Relaxed structures: HfNi2Ru4Zn

Biaxial strain was applied to HfNi2Ru4Zn in the (001) plane. Positive strain is tensile. Indices refer to the conventional cell of the ordered crystal (Amm2). On the hexagonal axes of the simpler crystal in which Ru and Ni aren't told apart, (001) is of the type {10-10}. The atoms and the rest of the lattice relaxed, so that the only stress is the imposed one.

HfNi2Ru4Zn (Amm2), relaxed in HSEsol:
{"group": "Amm2", "cell": {"a": 4.26, "b": 5.391, "c": 9.227}, "sites": [["Hf", "2a", 0, 0, 0.9881], ["Ni", "2a", 0, 0, 0.4988], ["Ni", "2b", 0.5, 0, 0.8277], ["Ru", "4d", 0, 0.2358, 0.2421], ["Ru", "4e", 0.5, 0.2338, 0.5946], ["Zn", "2b", 0.5, 0, 0.3455]]}

HfNi2Ru4Zn (Amm2), -0.75% biaxial strain in the (001) plane, relaxed in r2SCAN:
{"group": "Amm2", "cell": {"a": 4.27, "b": 5.412, "c": 9.399}, "sites": [["Hf", "2a", 0, 0, 0.9884], ["Ni", "2a", 0, 0, 0.4963], ["Ni", "2b", 0.5, 0, 0.8276], ["Ru", "4d", 0, 0.2372, 0.2423], ["Ru", "4e", 0.5, 0.2366, 0.5948], ["Zn", "2b", 0.5, 0, 0.3468]]}

HfNi2Ru4Zn (Amm2), -0.75% biaxial strain in the (001) plane, relaxed in PBEsol:
{"group": "Amm2", "cell": {"a": 4.252, "b": 5.368, "c": 9.377}, "sites": [["Hf", "2a", 0, 0, 0.9884], ["Ni", "2a", 0, 0, 0.4963], ["Ni", "2b", 0.5, 0, 0.8282], ["Ru", "4d", 0, 0.2385, 0.2419], ["Ru", "4e", 0.5, 0.239, 0.5949], ["Zn", "2b", 0.5, 0, 0.3468]]}

HfNi2Ru4Zn (Amm2), -0.75% biaxial strain in the (001) plane, relaxed in r2SCAN+rVV10:
{"group": "Amm2", "cell": {"a": 4.257, "b": 5.395, "c": 9.359}, "sites": [["Hf", "2a", 0, 0, 0.9885], ["Ni", "2a", 0, 0, 0.4966], ["Ni", "2b", 0.5, 0, 0.8276], ["Ru", "4d", 0, 0.2375, 0.2427], ["Ru", "4e", 0.5, 0.2373, 0.5944], ["Zn", "2b", 0.5, 0, 0.3466]]}

HfNi2Ru4Zn (Amm2), -0.75% biaxial strain in the (001) plane, relaxed in HSE06:
{"group": "Amm2", "cell": {"a": 4.26, "b": 5.4, "c": 9.4}, "sites": [["Hf", "2a", 0, 0, 0.9872], ["Ni", "2a", 0, 0, 0.4965], ["Ni", "2b", 0.5, 0, 0.8284], ["Ru", "4d", 0, 0.2358, 0.2403], ["Ru", "4e", 0.5, 0.2324, 0.5965], ["Zn", "2b", 0.5, 0, 0.3477]]}

HfNi2Ru4Zn (Amm2), -0.75% biaxial strain in the (001) plane, relaxed in HSEsol:
{"group": "Amm2", "cell": {"a": 4.23, "b": 5.349, "c": 9.311}, "sites": [["Hf", "2a", 0, 0, 0.987], ["Ni", "2a", 0, 0, 0.4973], ["Ni", "2b", 0.5, 0, 0.828], ["Ru", "4d", 0, 0.2358, 0.2406], ["Ru", "4e", 0.5, 0.2351, 0.5959], ["Zn", "2b", 0.5, 0, 0.3479]]}

HfNi2Ru4Zn (Amm2), -1.5% biaxial strain in the (001) plane, relaxed in r2SCAN:
{"group": "Amm2", "cell": {"a": 4.238, "b": 5.371, "c": 9.486}, "sites": [["Hf", "2a", 0, 0, 0.987], ["Ni", "2a", 0, 0, 0.4954], ["Ni", "2b", 0.5, 0, 0.8276], ["Ru", "4d", 0, 0.2369, 0.2411], ["Ru", "4e", 0.5, 0.2377, 0.596], ["Zn", "2b", 0.5, 0, 0.3491]]}

HfNi2Ru4Zn (Amm2), -1.5% biaxial strain in the (001) plane, relaxed in PBEsol:
{"group": "Amm2", "cell": {"a": 4.219, "b": 5.328, "c": 9.461}, "sites": [["Hf", "2a", 0, 0, 0.9873], ["Ni", "2a", 0, 0, 0.4953], ["Ni", "2b", 0.5, 0, 0.8282], ["Ru", "4d", 0, 0.2383, 0.2409], ["Ru", "4e", 0.5, 0.2398, 0.5959], ["Zn", "2b", 0.5, 0, 0.3488]]}

HfNi2Ru4Zn (Amm2), -1.5% biaxial strain in the (001) plane, relaxed in r2SCAN+rVV10:
{"group": "Amm2", "cell": {"a": 4.225, "b": 5.354, "c": 9.445}, "sites": [["Hf", "2a", 0, 0, 0.9871], ["Ni", "2a", 0, 0, 0.4956], ["Ni", "2b", 0.5, 0, 0.8277], ["Ru", "4d", 0, 0.2373, 0.2415], ["Ru", "4e", 0.5, 0.2383, 0.5955], ["Zn", "2b", 0.5, 0, 0.3488]]}

HfNi2Ru4Zn (Amm2), -1.5% biaxial strain in the (001) plane, relaxed in HSE06:
{"group": "Amm2", "cell": {"a": 4.228, "b": 5.359, "c": 9.491}, "sites": [["Hf", "2a", 0, 0, 0.9861], ["Ni", "2a", 0, 0, 0.4952], ["Ni", "2b", 0.5, 0, 0.8286], ["Ru", "4d", 0, 0.2357, 0.2389], ["Ru", "4e", 0.5, 0.2337, 0.5978], ["Zn", "2b", 0.5, 0, 0.3502]]}

HfNi2Ru4Zn (Amm2), -1.5% biaxial strain in the (001) plane, relaxed in HSEsol:
{"group": "Amm2", "cell": {"a": 4.198, "b": 5.309, "c": 9.4}, "sites": [["Hf", "2a", 0, 0, 0.9859], ["Ni", "2a", 0, 0, 0.4959], ["Ni", "2b", 0.5, 0, 0.8283], ["Ru", "4d", 0, 0.2358, 0.2393], ["Ru", "4e", 0.5, 0.2359, 0.5972], ["Zn", "2b", 0.5, 0, 0.3502]]}

HfNi2Ru4Zn (Amm2), -2.25% biaxial strain in the (001) plane, relaxed in r2SCAN:
{"group": "Amm2", "cell": {"a": 4.205, "b": 5.33, "c": 9.575}, "sites": [["Hf", "2a", 0, 0, 0.9858], ["Ni", "2a", 0, 0, 0.4944], ["Ni", "2b", 0.5, 0, 0.8276], ["Ru", "4d", 0, 0.2368, 0.2401], ["Ru", "4e", 0.5, 0.2386, 0.597], ["Zn", "2b", 0.5, 0, 0.3512]]}

HfNi2Ru4Zn (Amm2), -2.25% biaxial strain in the (001) plane, relaxed in PBEsol:
{"group": "Amm2", "cell": {"a": 4.187, "b": 5.287, "c": 9.549}, "sites": [["Hf", "2a", 0, 0, 0.9861], ["Ni", "2a", 0, 0, 0.4945], ["Ni", "2b", 0.5, 0, 0.8282], ["Ru", "4d", 0, 0.2382, 0.24], ["Ru", "4e", 0.5, 0.2405, 0.5969], ["Zn", "2b", 0.5, 0, 0.3508]]}

HfNi2Ru4Zn (Amm2), -2.25% biaxial strain in the (001) plane, relaxed in r2SCAN+rVV10:
{"group": "Amm2", "cell": {"a": 4.193, "b": 5.314, "c": 9.534}, "sites": [["Hf", "2a", 0, 0, 0.986], ["Ni", "2a", 0, 0, 0.4946], ["Ni", "2b", 0.5, 0, 0.8279], ["Ru", "4d", 0, 0.2372, 0.2405], ["Ru", "4e", 0.5, 0.2391, 0.5966], ["Zn", "2b", 0.5, 0, 0.3508]]}

HfNi2Ru4Zn (Amm2), -2.25% biaxial strain in the (001) plane, relaxed in HSE06:
{"group": "Amm2", "cell": {"a": 4.196, "b": 5.318, "c": 9.577}, "sites": [["Hf", "2a", 0, 0, 0.9851], ["Ni", "2a", 0, 0, 0.4942], ["Ni", "2b", 0.5, 0, 0.8285], ["Ru", "4d", 0, 0.2357, 0.2379], ["Ru", "4e", 0.5, 0.2349, 0.5987], ["Zn", "2b", 0.5, 0, 0.3522]]}

HfNi2Ru4Zn (Amm2), -2.25% biaxial strain in the (001) plane, relaxed in HSEsol:
{"group": "Amm2", "cell": {"a": 4.166, "b": 5.268, "c": 9.486}, "sites": [["Hf", "2a", 0, 0, 0.9849], ["Ni", "2a", 0, 0, 0.4948], ["Ni", "2b", 0.5, 0, 0.8284], ["Ru", "4d", 0, 0.2358, 0.2383], ["Ru", "4e", 0.5, 0.2369, 0.5982], ["Zn", "2b", 0.5, 0, 0.3521]]}

HfNi2Ru4Zn (Amm2), -2.25% biaxial strain in the (001) plane, other dimensions held, relaxed in r2SCAN:
{"group": "Amm2", "cell": {"a": 4.205, "b": 5.33, "c": 9.317}, "sites": [["Hf", "2a", 0, 0, 0.9883], ["Ni", "2a", 0, 0, 0.4962], ["Ni", "2b", 0.5, 0, 0.828], ["Ru", "4d", 0, 0.2382, 0.2429], ["Ru", "4e", 0.5, 0.2386, 0.594], ["Zn", "2b", 0.5, 0, 0.347]]}

HfNi2Ru4Zn (Amm2), -2.25% biaxial strain in the (001) plane, other dimensions held, relaxed in PBEsol:
{"group": "Amm2", "cell": {"a": 4.187, "b": 5.287, "c": 9.296}, "sites": [["Hf", "2a", 0, 0, 0.9884], ["Ni", "2a", 0, 0, 0.4959], ["Ni", "2b", 0.5, 0, 0.8288], ["Ru", "4d", 0, 0.2395, 0.2425], ["Ru", "4e", 0.5, 0.2402, 0.5942], ["Zn", "2b", 0.5, 0, 0.3469]]}

HfNi2Ru4Zn (Amm2), -2.25% biaxial strain in the (001) plane, other dimensions held, relaxed in r2SCAN+rVV10:
{"group": "Amm2", "cell": {"a": 4.193, "b": 5.314, "c": 9.277}, "sites": [["Hf", "2a", 0, 0, 0.9886], ["Ni", "2a", 0, 0, 0.4963], ["Ni", "2b", 0.5, 0, 0.8282], ["Ru", "4d", 0, 0.2386, 0.2433], ["Ru", "4e", 0.5, 0.2389, 0.5935], ["Zn", "2b", 0.5, 0, 0.3465]]}

HfNi2Ru4Zn (Amm2), -2.25% biaxial strain in the (001) plane, other dimensions held, relaxed in HSE06:
{"group": "Amm2", "cell": {"a": 4.196, "b": 5.318, "c": 9.312}, "sites": [["Hf", "2a", 0, 0, 0.9867], ["Ni", "2a", 0, 0, 0.4977], ["Ni", "2b", 0.5, 0, 0.8277], ["Ru", "4d", 0, 0.2359, 0.2411], ["Ru", "4e", 0.5, 0.2374, 0.5953], ["Zn", "2b", 0.5, 0, 0.3485]]}

HfNi2Ru4Zn (Amm2), -2.25% biaxial strain in the (001) plane, other dimensions held, relaxed in HSEsol:
{"group": "Amm2", "cell": {"a": 4.166, "b": 5.268, "c": 9.227}, "sites": [["Hf", "2a", 0, 0, 0.9868], ["Ni", "2a", 0, 0, 0.4978], ["Ni", "2b", 0.5, 0, 0.8279], ["Ru", "4d", 0, 0.2364, 0.2414], ["Ru", "4e", 0.5, 0.2384, 0.5949], ["Zn", "2b", 0.5, 0, 0.3483]]}
